Relaxed structures: KGaGe

In KGaGe, every K atom was replaced by Na or Rb. Each began in the structure of KGaGe, and the atoms and the lattice relaxed within its symmetry.

KGaGe (P63/mmc), relaxed in HSE06 (VASP):
{"group": "P6_3/mmc", "cell": {"a": 4.24, "c": 11.016}, "sites": [["Ga", "2c", "1/3", "2/3", 0.25], ["Ge", "2d", "1/3", "2/3", 0.75], ["K", "2a", 0, 0, 0]]}

KGaGe (P63/mmc), relaxed in rSCAN (GPAW):
{"group": "P6_3/mmc", "cell": {"a": 4.227, "c": 10.842}, "sites": [["Ga", "2c", "1/3", "2/3", 0.25], ["Ge", "2d", "1/3", "2/3", 0.75], ["K", "2a", 0, 0, 0]]}

NaGaGe (P63/mmc), relaxed in rSCAN (GPAW):
{"group": "P6_3/mmc", "cell": {"a": 4.174, "c": 9.416}, "sites": [["Ga", "2c", "1/3", "2/3", 0.25], ["Ge", "2d", "1/3", "2/3", 0.75], ["Na", "2a", 0, 0, 0]]}

RbGaGe (P63/mmc), relaxed in PBEsol (Quantum ESPRESSO):
{"group": "P6_3/mmc", "cell": {"a": 4.233, "c": 11.344}, "sites": [["Ga", "2c", "1/3", "2/3", 0.25], ["Ge", "2d", "1/3", "2/3", 0.75], ["Rb", "2a", 0, 0, 0]]}

RbGaGe (P63/mmc), relaxed in r2SCAN (VASP):
{"group": "P6_3/mmc", "cell": {"a": 4.244, "c": 11.543}, "sites": [["Ga", "2c", "1/3", "2/3", 0.25], ["Ge", "2d", "1/3", "2/3", 0.75], ["Rb", "2a", 0, 0, 0]]}

RbGaGe (P63/mmc), relaxed in rSCAN (GPAW):
{"group": "P6_3/mmc", "cell": {"a": 4.253, "c": 11.558}, "sites": [["Ga", "2c", "1/3", "2/3", 0.25], ["Ge", "2d", "1/3", "2/3", 0.75], ["Rb", "2a", 0, 0, 0]]}

RbGaGe (P63/mmc), held on the lattice of KGaGe, relaxed in HSE06 (VASP):
{"group": "P6_3/mmc", "cell": {"a": 4.24, "c": 11.015}, "sites": [["Ga", "2c", "1/3", "2/3", 0.25], ["Ge", "2d", "1/3", "2/3", 0.75], ["Rb", "2a", 0, 0, 0]]}

RbGaGe (P63/mmc), held on the lattice of KGaGe, relaxed in PBEsol (Quantum ESPRESSO):
{"group": "P6_3/mmc", "cell": {"a": 4.212, "c": 10.705}, "sites": [["Ga", "2c", "1/3", "2/3", 0.25], ["Ge", "2d", "1/3", "2/3", 0.75], ["Rb", "2a", 0, 0, 0]]}

RbGaGe (P63/mmc), held on the lattice of KGaGe, relaxed in r2SCAN (VASP):
{"group": "P6_3/mmc", "cell": {"a": 4.221, "c": 10.848}, "sites": [["Ga", "2c", "1/3", "2/3", 0.25], ["Ge", "2d", "1/3", "2/3", 0.75], ["Rb", "2a", 0, 0, 0]]}

RbGaGe (P63/mmc), held on the lattice of KGaGe, relaxed in rSCAN (GPAW):
{"group": "P6_3/mmc", "cell": {"a": 4.227, "c": 10.842}, "sites": [["Ga", "2c", "1/3", "2/3", 0.25], ["Ge", "2d", "1/3", "2/3", 0.75], ["Rb", "2a", 0, 0, 0]]}
